Relaxed structures: BaSr2Ti3O9

In BaSr2Ti3O9, one O atom in 18 (site 2 of 2) was replaced by N, F or Cl. All runs used one cell of 30 atoms, in which the atoms and the lattice relaxed.

BaSr2Ti3O9 (P-3m1), relaxed in r2SCAN (VASP):
{"group": "P-3m1", "cell": {"a": 5.577, "c": 6.824}, "sites": [["Ba", "1a", 0, 0, 0], ["O", "3e", 0, 0.5, 0], ["O", "6i", 0.1681, 0.3362, 0.6633], ["Sr", "2d", "1/3", "2/3", 0.3353], ["Ti", "1b", 0, 0, 0.5], ["Ti", "2d", "1/3", "2/3", 0.832]]}

F substituting for O (site 2 of 2) in BaSr2Ti3O9 (P-3m1), 1 in 18, spin-polarized, relaxed in r2SCAN (VASP):
{"group": "C2/m", "cell": {"a": 9.738, "b": 5.567, "c": 13.709, "beta": 90.71}, "sites": [["Ba", "2a", 0, 0, 0], ["Ba", "2c", 0, 0, 0.5], ["F", "2b", 0, 0.5, 0], ["O", "2d", 0, 0.5, 0.5], ["O", "4e", 0.25, 0.25, 0], ["O", "4f", 0.25, 0.25, 0.5], ["O", "4i", 0.1666, 0, 0.1691], ["O", "4i", 0.171, 0, 0.6706], ["O", "8j", 0.0811, 0.2511, 0.3314], ["O", "8j", 0.0838, 0.2546, 0.834], ["Sr", "4i", 0.1617, 0.5, 0.1724], ["Sr", "4i", 0.1693, 0.5, 0.6635], ["Ti", "4i", 0.0073, 0, 0.7465], ["Ti", "4i", 0.164, 0.5, 0.4172], ["Ti", "4i", 0.1814, 0.5, 0.9082]]}

F substituting for O (site 2 of 2) in BaSr2Ti3O9 (P-3m1), 1 in 18, spin-polarized, relaxed in PBE (Quantum ESPRESSO):
{"group": "C2/m", "cell": {"a": 9.817, "b": 5.6, "c": 13.805, "beta": 90.86}, "sites": [["Ba", "2a", 0, 0, 0], ["Ba", "2c", 0, 0, 0.5], ["F", "2b", 0, 0.5, 0], ["O", "2d", 0, 0.5, 0.5], ["O", "4e", 0.25, 0.25, 0], ["O", "4f", 0.25, 0.25, 0.5], ["O", "4i", 0.1668, 0, 0.169], ["O", "4i", 0.1711, 0, 0.6707], ["O", "8j", 0.0811, 0.2511, 0.3314], ["O", "8j", 0.084, 0.2547, 0.8337], ["Sr", "4i", 0.1597, 0.5, 0.1732], ["Sr", "4i", 0.1706, 0.5, 0.6634], ["Ti", "4i", 0.0092, 0, 0.7462], ["Ti", "4i", 0.1632, 0.5, 0.4175], ["Ti", "4i", 0.1827, 0.5, 0.9078]]}

Cl substituting for O (site 2 of 2) in BaSr2Ti3O9 (P-3m1), 1 in 18, spin-polarized, relaxed in r2SCAN (VASP):
{"group": "C2/m", "cell": {"a": 9.902, "b": 5.599, "c": 13.851, "beta": 91.94}, "sites": [["Ba", "2a", 0, 0, 0], ["Ba", "2c", 0, 0, 0.5], ["Cl", "2b", 0, 0.5, 0], ["O", "2d", 0, 0.5, 0.5], ["O", "4e", 0.25, 0.25, 0], ["O", "4f", 0.25, 0.25, 0.5], ["O", "4i", 0.1481, 0, 0.1679], ["O", "4i", 0.1736, 0, 0.6649], ["O", "8j", 0.0785, 0.2509, 0.3325], ["O", "8j", 0.1032, 0.2538, 0.8258], ["Sr", "4i", 0.1614, 0.5, 0.1826], ["Sr", "4i", 0.1728, 0.5, 0.661], ["Ti", "4i", 0.0166, 0, 0.744], ["Ti", "4i", 0.1622, 0.5, 0.4188], ["Ti", "4i", 0.1979, 0.5, 0.9028]]}
